Relaxed structures: NaAlP2S6

One point defect at a time was put into NaAlP2S6: Al vacancy; S vacancy (site 1 of 3); Li interstitial. The perfect cell has 40 atoms. Its lattice was held, and the atoms relaxed.

NaAlP2S6 (Fdd2), relaxed in r2SCAN:
{"group": "Fdd2", "cell": {"a": 8.2, "b": 11.026, "c": 20.86}, "sites": [["Al", "8a", 0, 0, 0.6653], ["Na", "8a", 0, 0, 0.0014], ["P", "16b", 0.1102, 0.0591, 0.8256], ["S", "16b", 0.0037, 0.2214, 0.6527], ["S", "16b", 0.0301, 0.2607, 0.9914], ["S", "16b", 0.0341, 0.233, 0.8334]]}

NaAlP2S6 (Fdd2), relaxed in PBEsol:
{"group": "Fdd2", "cell": {"a": 8.198, "b": 10.956, "c": 20.702}, "sites": [["Al", "8a", 0, 0, 0.6653], ["Na", "8a", 0, 0, 0.0013], ["P", "16b", 0.1105, 0.0592, 0.8256], ["S", "16b", 0.005, 0.222, 0.6533], ["S", "16b", 0.0292, 0.2609, 0.9906], ["S", "16b", 0.0345, 0.2349, 0.8335]]}

NaAlP2S6 (Fdd2), relaxed in r2SCAN+D3(BJ)-ATM:
{"group": "Fdd2", "cell": {"a": 8.002, "b": 10.948, "c": 20.801}, "sites": [["Al", "8a", 0, 0, 0.6658], ["Na", "8a", 0, 0, 0.0002], ["P", "16b", 0.1124, 0.0591, 0.8254], ["S", "16b", 0.0073, 0.2225, 0.6531], ["S", "16b", 0.0236, 0.2612, 0.9914], ["S", "16b", 0.0313, 0.2334, 0.8335]]}

A neutral Al vacancy in NaAlP2S6 (Fdd2), 40-atom cell, spin-polarized, relaxed in r2SCAN:
{"group": "C2", "cell": {"a": 11.026, "b": 20.86, "c": 8.2, "beta": 90.0}, "sites": [["Al", "2a", 0, 0.3356, 0], ["Al", "4c", 0.2491, 0.5862, 0.2556], ["Na", "2a", 0, 0.0081, 0], ["Na", "2b", 0, 0.497, 0.5], ["Na", "4c", 0.247, 0.2512, 0.2719], ["P", "4c", 0.0558, 0.6748, 0.3871], ["P", "4c", 0.061, 0.175, 0.8915], ["P", "4c", 0.1958, 0.423, 0.1538], ["P", "4c", 0.2174, 0.921, 0.5912], ["S", "4c", 0.0066, 0.7561, 0.2776], ["S", "4c", 0.0148, 0.2598, 0.7821], ["S", "4c", 0.0176, 0.4188, 0.2121], ["S", "4c", 0.0212, 0.909, 0.623], ["S", "4c", 0.0284, 0.0995, 0.7418], ["S", "4c", 0.0297, 0.5952, 0.2466], ["S", "4c", 0.219, 0.3505, 0.5367], ["S", "4c", 0.227, 0.3461, 0.0108], ["S", "4c", 0.2321, 0.6671, 0.4611], ["S", "4c", 0.2329, 0.1651, 0.9713], ["S", "4c", 0.2448, 0.0123, 0.5121], ["S", "4c", 0.2491, 0.006, 0.9546]]}

A neutral Al vacancy in NaAlP2S6 (Fdd2), 40-atom cell, spin-polarized, relaxed in PBEsol:
{"group": "C2", "cell": {"a": 10.956, "b": 20.702, "c": 8.198, "beta": 90.0}, "sites": [["Al", "2a", 0, 0.3359, 0], ["Al", "4c", 0.2493, 0.5862, 0.2543], ["Na", "2a", 0, 0.009, 0], ["Na", "2b", 0, 0.4977, 0.5], ["Na", "4c", 0.2473, 0.2514, 0.2724], ["P", "4c", 0.0561, 0.6749, 0.3872], ["P", "4c", 0.0612, 0.1754, 0.8912], ["P", "4c", 0.1957, 0.4229, 0.1534], ["P", "4c", 0.2169, 0.9206, 0.5915], ["S", "4c", 0.0072, 0.758, 0.2812], ["S", "4c", 0.0155, 0.2609, 0.7807], ["S", "4c", 0.0162, 0.4186, 0.2135], ["S", "4c", 0.0197, 0.9055, 0.6228], ["S", "4c", 0.0275, 0.0993, 0.7407], ["S", "4c", 0.0293, 0.5949, 0.2449], ["S", "4c", 0.2166, 0.3502, 0.5388], ["S", "4c", 0.2264, 0.3454, 0.0085], ["S", "4c", 0.234, 0.6667, 0.4614], ["S", "4c", 0.2348, 0.165, 0.9711], ["S", "4c", 0.242, 0.0132, 0.5134], ["S", "4c", 0.2498, 0.0067, 0.9566]]}

A neutral Al vacancy in NaAlP2S6 (Fdd2), 40-atom cell, spin-polarized, relaxed in r2SCAN+D3(BJ)-ATM:
{"group": "C2", "cell": {"a": 10.948, "b": 20.801, "c": 8.002, "beta": 90.0}, "sites": [["Al", "2a", 0, 0.3346, 0], ["Al", "4c", 0.2489, 0.5856, 0.2557], ["Na", "2a", 0, 0.006, 0], ["Na", "2b", 0, 0.4993, 0.5], ["Na", "4c", 0.2491, 0.2524, 0.2704], ["P", "4c", 0.0565, 0.6757, 0.3853], ["P", "4c", 0.0609, 0.1747, 0.8895], ["P", "4c", 0.1952, 0.423, 0.1525], ["P", "4c", 0.2176, 0.9211, 0.5884], ["S", "4c", 0.0095, 0.7573, 0.2716], ["S", "4c", 0.0143, 0.2592, 0.7759], ["S", "4c", 0.0166, 0.4183, 0.2153], ["S", "4c", 0.0214, 0.9101, 0.6259], ["S", "4c", 0.0276, 0.0984, 0.7387], ["S", "4c", 0.0284, 0.5958, 0.2429], ["S", "4c", 0.221, 0.3496, 0.542], ["S", "4c", 0.2281, 0.3458, 0.0077], ["S", "4c", 0.2327, 0.6669, 0.4651], ["S", "4c", 0.2333, 0.165, 0.9739], ["S", "4c", 0.2455, 0.0122, 0.5054], ["S", "4c", 0.2497, 0.5059, 0.0394]]}

A neutral S vacancy (site 1 of 3) in NaAlP2S6 (Fdd2), 40-atom cell, relaxed in r2SCAN:
39
Lattice="8.2 0 0 0 11.0262 0 0 5.5131 10.4302" pbc="T T T"
Na 8.138 11.044 0.115
P 2.958 2.179 1.529
P 1.133 3.447 1.528
P 6.94 7.624 1.608
S 1.737 5.363 1.698
S 6.419 5.657 1.727
P 5.023 8.722 1.793
S 2.387 11.29 1.767
S 5.8 10.675 1.89
S 4.131 2.675 3.134
S 8.172 3.06 3.136
S 8.167 7.927 3.208
Al 8.158 5.509 3.429
Al 4.283 11.415 3.466
S 2.515 10.758 4.864
S 6.373 5.369 5.045
S 1.781 5.556 5.022
S 6.009 11.218 5.06
Na 6.205 8.28 5.245
Na 1.972 13.678 5.254
P 3.315 10.307 6.721
P 7.271 4.858 6.81
P 0.904 6.128 6.774
P 5.061 11.692 6.819
S 0.334 8.07 6.895
S 3.919 8.395 6.936
S 4.348 13.571 6.978
S 7.888 13.968 7.003
S 2.046 10.676 8.251
S 6.099 5.223 8.414
S 2.071 5.813 8.396
S 6.197 11.333 8.438
Al 2.063 8.247 8.611
Al 6.118 13.808 8.747
S 3.867 8.187 10.204
S 0.257 8.404 10.198
S 7.899 13.693 10.313
S 4.322 13.869 10.291
Na 4.065 11.062 10.423

A neutral S vacancy (site 1 of 3) in NaAlP2S6 (Fdd2), 40-atom cell, relaxed in PBEsol:
39
Lattice="8.1977 0 0 0 10.9556 0 0 5.4778 10.3509" pbc="T T T"
Na 8.155 10.968 0.097
P 2.959 2.172 1.523
P 1.121 3.424 1.514
P 6.935 7.587 1.603
S 1.722 5.348 1.686
S 6.406 5.615 1.722
P 5.025 8.696 1.792
S 2.404 11.199 1.766
S 5.83 10.64 1.86
S 4.128 2.685 3.131
S 8.147 3.031 3.118
S 8.174 7.886 3.203
Al 8.151 5.473 3.403
Al 4.289 11.345 3.431
S 2.518 10.672 4.806
S 6.36 5.329 4.99
S 1.782 5.505 4.966
S 6.019 11.143 5.008
Na 6.189 8.219 5.203
Na 1.961 13.568 5.21
P 0.904 6.084 6.719
P 3.317 10.234 6.671
P 7.263 4.823 6.759
S 0.343 8.035 6.833
P 5.067 11.616 6.771
S 3.919 8.315 6.902
S 4.347 13.498 6.933
S 7.876 13.855 6.954
S 2.035 10.615 8.195
S 2.08 5.765 8.342
S 6.084 5.195 8.364
S 6.205 11.253 8.395
Al 2.064 8.192 8.543
Al 6.114 13.717 8.681
S 3.872 8.136 10.113
S 0.249 8.348 10.098
S 7.904 13.602 10.224
S 4.318 13.792 10.213
Na 4.056 10.998 10.342

A neutral S vacancy (site 1 of 3) in NaAlP2S6 (Fdd2), 40-atom cell, relaxed in r2SCAN+D3(BJ)-ATM:
39
Lattice="8.0015 0 0 0 10.9482 0 0 5.4741 10.4006" pbc="T T T"
Na 7.954 10.964 0.086
P 2.903 2.16 1.523
P 1.082 3.415 1.52
P 6.782 7.577 1.607
S 1.707 5.323 1.694
S 6.224 5.622 1.733
P 4.884 8.692 1.792
S 2.322 11.197 1.763
S 5.71 10.625 1.876
S 4.053 2.673 3.138
S 7.937 3.02 3.133
S 0.004 7.879 3.207
Al 7.959 5.465 3.431
Al 4.205 11.339 3.464
S 2.428 10.66 4.84
S 6.164 5.321 5.029
S 1.786 5.512 5.008
S 5.929 11.144 5.053
Na 6.023 8.214 5.174
Na 1.916 13.563 5.216
P 0.895 6.084 6.75
P 3.226 10.227 6.699
P 7.075 4.823 6.789
P 4.961 11.607 6.802
S 0.301 8.017 6.87
S 3.85 8.325 6.929
S 4.219 13.474 6.962
S 7.717 13.866 6.992
S 1.965 10.614 8.23
S 5.918 5.199 8.399
S 2.043 5.76 8.381
S 6.074 11.241 8.431
Al 2.008 8.188 8.596
Al 5.963 13.713 8.736
S 3.821 8.128 10.177
S 0.194 8.346 10.167
S 7.751 13.591 10.286
S 4.164 13.79 10.271
Na 3.954 10.99 10.369

A neutral Li interstitial in NaAlP2S6 (Fdd2), 40-atom cell, relaxed in r2SCAN:
41
Lattice="8.2 0 0 0 11.0262 0 0 5.5131 10.4302" pbc="T T T"
Na 4.095 5.459 0.047
Na 8.193 10.952 0.047
P 7.04 7.547 1.542
P 5.249 8.863 1.542
P 2.948 2.038 1.585
P 1.14 3.346 1.585
S 1.756 5.27 1.735
S 6.408 5.63 1.719
S 5.88 10.781 1.719
S 2.332 11.141 1.735
S 4.118 2.387 3.205
S 8.17 2.998 3.205
S 8.172 7.887 3.231
S 4.117 8.524 3.231
Al 8.151 5.434 3.429
Al 4.137 10.976 3.429
S 6.376 5.321 5.039
S 1.783 5.609 5.028
Li 2.044 8.205 4.963
S 2.305 10.802 5.028
S 5.912 11.09 5.039
Na 2.044 13.718 5.231
Na 6.144 8.205 5.263
P 7.271 4.793 6.791
P 0.885 6.087 6.816
P 3.204 10.324 6.816
P 5.017 11.618 6.791
S 0.303 8.051 6.898
S 3.785 8.36 6.898
S 4.363 13.525 6.942
S 7.926 13.912 6.942
S 6.116 5.146 8.416
S 2.048 5.753 8.437
S 2.04 10.658 8.437
S 6.172 11.265 8.416
Al 2.044 8.205 8.71
Al 6.144 13.718 8.659
S 7.953 13.581 10.231
S 4.335 13.856 10.231
S 3.853 8.079 10.261
S 0.236 8.332 10.261

A neutral Li interstitial in NaAlP2S6 (Fdd2), 40-atom cell, relaxed in PBEsol:
41
Lattice="8.1977 0 0 0 10.9556 0 0 5.4778 10.3509" pbc="T T T"
Na 4.091 5.425 0.048
Na 8.194 10.88 0.048
P 7.04 7.496 1.531
P 5.245 8.809 1.531
P 2.95 2.024 1.573
P 1.137 3.326 1.573
S 1.749 5.258 1.722
S 6.409 5.572 1.706
S 5.876 10.733 1.706
S 2.338 11.048 1.722
S 4.126 2.379 3.197
S 8.159 2.971 3.197
S 8.172 7.842 3.221
S 4.112 8.464 3.221
Al 8.151 5.4 3.404
Al 4.134 10.906 3.404
Li 2.044 8.153 4.936
S 6.367 5.282 4.984
S 1.788 5.575 4.969
S 2.299 10.731 4.969
S 5.918 11.023 4.984
Na 6.142 8.153 5.23
Na 2.044 13.631 5.19
P 7.266 4.76 6.74
P 5.018 11.546 6.74
P 0.888 6.049 6.763
S 0.312 8.021 6.84
S 3.775 8.284 6.84
P 3.199 10.257 6.763
S 4.363 13.459 6.893
S 7.921 13.802 6.893
S 6.106 5.119 8.369
S 2.06 5.71 8.386
S 2.027 10.596 8.386
S 6.178 11.187 8.369
Al 2.044 8.153 8.638
Al 6.142 13.631 8.594
S 7.959 13.489 10.136
S 4.326 13.772 10.136
S 3.859 8.024 10.167
S 0.228 8.281 10.167

A neutral Li interstitial in NaAlP2S6 (Fdd2), 40-atom cell, relaxed in r2SCAN+D3(BJ)-ATM:
41
Lattice="8.0015 0 0 0 10.9482 0 0 5.4741 10.4006" pbc="T T T"
Na 3.987 5.426 0.02
Na 0.002 10.869 0.02
P 6.883 7.49 1.531
P 5.108 8.805 1.531
P 2.896 2.026 1.576
P 1.093 3.321 1.576
S 1.728 5.236 1.733
S 6.223 5.584 1.717
S 5.768 10.711 1.717
S 2.261 11.059 1.733
S 4.052 2.386 3.201
S 7.939 2.961 3.201
S 7.994 7.839 3.229
S 3.996 8.456 3.229
Al 7.947 5.392 3.431
Al 4.044 10.903 3.431
Li 1.995 8.147 4.948
S 6.167 5.279 5.027
S 1.787 5.564 5.013
S 2.203 10.731 5.013
S 5.824 11.016 5.027
Na 5.995 8.147 5.23
Na 1.995 13.621 5.19
P 7.077 4.756 6.77
P 0.882 6.037 6.796
P 3.107 10.257 6.796
P 4.914 11.539 6.77
S 0.274 7.991 6.886
S 3.716 8.304 6.886
S 4.236 13.437 6.924
S 7.755 13.806 6.924
S 5.941 5.121 8.403
S 2.037 5.698 8.419
S 1.953 10.596 8.419
S 6.05 11.173 8.403
Al 5.995 13.621 8.646
Al 1.995 8.147 8.693
S 3.811 8.023 10.23
S 0.179 8.272 10.23
S 7.812 13.476 10.2
S 4.179 13.767 10.2
